VAg2 (P6/mmm)

VAg2 was modelled from VCu2 (P6/mmm) by replacing Cu by Ag.

Method
r2SCAN: meta-GGA DFT (our DFT code), gave the structure
PBEsol: plane-wave DFT (our DFT code), relaxed for itself

Computing times, on virtual CPUs of a shared AMD EPYC server
Method | k-points | One run
r2SCAN (our DFT code) | 11×11×16 | 31 s on 1 CPU
r2SCAN (VASP) | 11×11×16 | not given
PBEsol (our DFT code) | 11×11×16 | 23 s on 1 CPU
v2-sregTM (VASP) | 11×11×16 | not given
MS2 (GPAW) | 11×11×16 | not given
HSE06 (our DFT code) | 9×9×13 | 64 s on 4 CPUs
PBEsol+DMFT (w2dynamics) | 24×16×16 | not given
One run is the wall time to compute the 3-atom cell from scratch, at fixed geometry with those k-points, plus any analysis of its bands, orbitals and charges, which differs between methods. DMFT's k-points and times are for primitive cells, which can have fewer atoms, and one run covers its bands and all the iterations of its loop.

A machine-learned potential finds that this structure, once disturbed, distorts and gains at least 86 meV per atom. The properties listed below are for a state without spin. A further run found that under PBEsol a magnetic state lies lower, so the missing moment comes from the set-up and isn't that functional's prediction. Bulk VAg2 was computed without spin, since parallel spins gain little or nothing in it. At its relaxed geometry under PBEsol, an antiparallel start keeps its moments and ends about 55 meV per magnetic atom lower, so the moment, gap and stability given are not the ground state's. The plasma energy is the unscreened one, from the bands' slopes on the Fermi surface, which was sampled on a fine grid of its own, and not on the k-mesh. It is not the plasmon's energy, which is shifted by transitions between bands. Among metals that have been measured, Drude fits to optical data mostly come within 10% of such values for simple and noble metals. They are up to about 40% lower for transition metals and their compounds, and lower still for strongly correlated ones. The mean over directions is a root mean square, and can be far from the value in any one direction: here the values in the basal plane and along c differ by a factor of up to 2.6. The product ρλ of resistivity and mean free path follows from the Fermi surface alone, which was sampled on a fine grid of its own, and not on the k-mesh. It assumes one mean free path λ for all electrons, and gives neither ρ nor λ by itself. The smaller it is, the less resistivity a thin film's or wire's surfaces add. As a guide to real films it is rough: among metals that have been measured, fits to resistivity against thickness match it for some, and are larger for most, at times tenfold. The mean over directions is a harmonic one, and can be far from the value in any one direction: here the values in the basal plane and along c differ by a factor of up to 3.9.

Structure
data_VAg2
_symmetry_space_group_name_H-M 'P6/mmm'
_symmetry_Int_Tables_number 191
_cell_length_a 4.595
_cell_length_b 4.595
_cell_length_c 2.615
_cell_angle_alpha 90
_cell_angle_beta 90
_cell_angle_gamma 120
loop_
_atom_site_label
_atom_site_fract_x
_atom_site_fract_y
_atom_site_fract_z
V1 0 0 0
Ag1 0.3333 0.6667 0.5

Properties
Property | r2SCAN | PBEsol
Formation energy (eV/atom) | 0.476 | 0.401
Volume per atom (Å³) | 15.94 | 15.55
Drude plasma energy (mean over directions), in eV | 3.18 | 3.27
Resistivity times mean free path, ρλ (mean over directions), in 10⁻¹⁶ Ω m² | 20.1 | 18.6

It has no band gap in r2SCAN, and the states at the Fermi level are mainly V d. It has none in HSE06 either. Dynamical mean-field theory (PBEsol+DMFT in w2dynamics; U = 4.9 eV and J = 0.64 eV on V d) describes the paramagnet at 600 K. Such results depend on U and J. The paramagnet is a bad metal, in which d electrons of V scatter too strongly to form quasiparticles, so it has no mass enhancement. It has unscreened d moments of up to 2.8 μB.

Stability
At 0 K, PBEsol finds no imaginary vibration at the zone centre, though the machine-learned potential SevenNet-0 finds it unstable, with imaginary vibration at the zone centre (down to 67i cm⁻¹). In r2SCAN it is unstable against its elements, as long as it has no moment.